Relaxed structures: Pt4Pd3Al

One point defect at a time was put into Pt4Pd3Al: Pd vacancy (next to 4 Al and 8 Pt); Al-on-Pd antisite (next to 4 Pd and 8 Pt). The perfect cell has 32 atoms. Its lattice was held, and the atoms relaxed.

Pt4Pd3Al (I4/mmm), relaxed in PBEsol:
{"group": "I4/mmm", "cell": {"a": 3.884, "c": 15.468}, "sites": [["Al", "2b", 0, 0, 0.5], ["Pd", "2a", 0, 0, 0], ["Pd", "4e", 0, 0, 0.2475], ["Pt", "8g", 0, 0.5, 0.1211]]}

A neutral Pd vacancy (next to 4 Al and 8 Pt) in Pt4Pd3Al (I4/mmm), 32-atom cell, relaxed in r2SCAN:
{"group": "C2/m", "cell": {"a": 11.044, "b": 11.044, "c": 8.263, "beta": 109.52}, "sites": [["Al", "4g", 0, 0.2444, 0], ["Al", "4i", 0.2443, 0, 0.9994], ["Pd", "2b", 0, 0.5, 0], ["Pd", "4e", 0.25, 0.25, 0], ["Pd", "4i", 0.1223, 0, 0.4929], ["Pd", "4i", 0.1248, 0.5, 0.4951], ["Pd", "8j", 0.1258, 0.2489, 0.5031], ["Pt", "8j", 0.0636, 0.1216, 0.7677], ["Pt", "8j", 0.0655, 0.3738, 0.7582], ["Pt", "8j", 0.1799, 0.1218, 0.2329], ["Pt", "8j", 0.1866, 0.3743, 0.241]]}

A neutral Pd vacancy (next to 4 Al and 8 Pt) in Pt4Pd3Al (I4/mmm), 32-atom cell, relaxed in PBEsol:
{"group": "C2/m", "cell": {"a": 10.985, "b": 10.985, "c": 8.207, "beta": 109.55}, "sites": [["Al", "4g", 0, 0.244, 0], ["Al", "4i", 0.2439, 0, 0.9993], ["Pd", "2b", 0, 0.5, 0], ["Pd", "4e", 0.25, 0.25, 0], ["Pd", "4i", 0.1226, 0, 0.4938], ["Pd", "4i", 0.1249, 0.5, 0.4957], ["Pd", "8j", 0.1257, 0.249, 0.5028], ["Pt", "8j", 0.0633, 0.1221, 0.7648], ["Pt", "8j", 0.065, 0.374, 0.757], ["Pt", "8j", 0.181, 0.1222, 0.2357], ["Pt", "8j", 0.1867, 0.3744, 0.2422]]}

A neutral Al-on-Pd antisite (next to 4 Pd and 8 Pt) in Pt4Pd3Al (I4/mmm), 32-atom cell, relaxed in r2SCAN:
32
Lattice="-7.8091 0 0 0 7.8091 0 1.9523 1.9523 -7.7885" pbc="T T T"
Al -0.005 3.909 -7.776
Pd -1.943 5.866 -7.783
Al -3.9 7.805 -7.776
Al -0.004 7.805 -7.778
Pt -3.9 1.954 -5.915
Pt -0.003 1.952 -5.906
Pt -5.856 3.909 -5.915
Pt -1.955 3.912 -5.888
Pt -3.897 5.854 -5.888
Pt -0.007 5.858 -5.877
Pt -5.857 7.806 -5.906
Pt -1.951 7.803 -5.877
Pd -5.858 1.951 -3.924
Pd -1.951 1.952 -3.921
Pd -3.885 3.924 -3.881
Pd -0.023 3.928 -3.87
Pd -5.858 5.859 -3.921
Al -1.956 5.853 -3.928
Pd -3.881 7.786 -3.87
Pd -0.025 7.785 -3.859
Pt -3.892 1.957 -1.881
Pt -0.013 1.957 -1.87
Pt -5.852 3.917 -1.881
Pt -1.957 3.925 -1.915
Pt -3.884 5.852 -1.915
Pt -0.018 5.853 -1.898
Pt -5.852 7.796 -1.87
Pt -1.956 7.791 -1.898
Al -5.853 1.957 -0.022
Pd -0.009 3.913 -0.003
Pd -3.896 7.8 -0.003
Pd -0.007 7.802 0

A neutral Al-on-Pd antisite (next to 4 Pd and 8 Pt) in Pt4Pd3Al (I4/mmm), 32-atom cell, relaxed in PBEsol:
32
Lattice="-7.7678 0 0 0 7.7678 0 1.942 1.942 -7.7341" pbc="T T T"
Al -0.003 3.888 -7.723
Pd -1.937 5.831 -7.727
Al -3.88 7.764 -7.723
Al -0.003 7.765 -7.727
Pt -3.881 1.943 -5.86
Pt -0.002 1.942 -5.855
Pt -5.825 3.887 -5.86
Pt -5.826 7.766 -5.855
Pt -1.944 3.889 -5.837
Pt -3.879 5.823 -5.837
Pt -0.004 5.827 -5.833
Pt -1.941 7.764 -5.833
Pd -5.827 1.941 -3.893
Pd -1.94 1.941 -3.892
Pd -3.868 3.9 -3.852
Pd -5.827 5.828 -3.892
Al -1.944 5.824 -3.893
Pd -0.019 3.903 -3.845
Pd -3.865 7.749 -3.845
Pd -0.02 7.748 -3.837
Pt -3.874 1.946 -1.881
Pt -0.01 1.945 -1.871
Pt -5.822 3.894 -1.881
Pt -1.946 3.9 -1.905
Pt -3.868 5.822 -1.905
Pt -0.014 5.824 -1.893
Pt -5.823 7.758 -1.871
Pt -1.944 7.754 -1.893
Al -5.823 1.945 -0.017
Pd -0.005 3.889 -0.004
Pd -3.879 7.763 -0.004
Pd -0.004 7.763 0
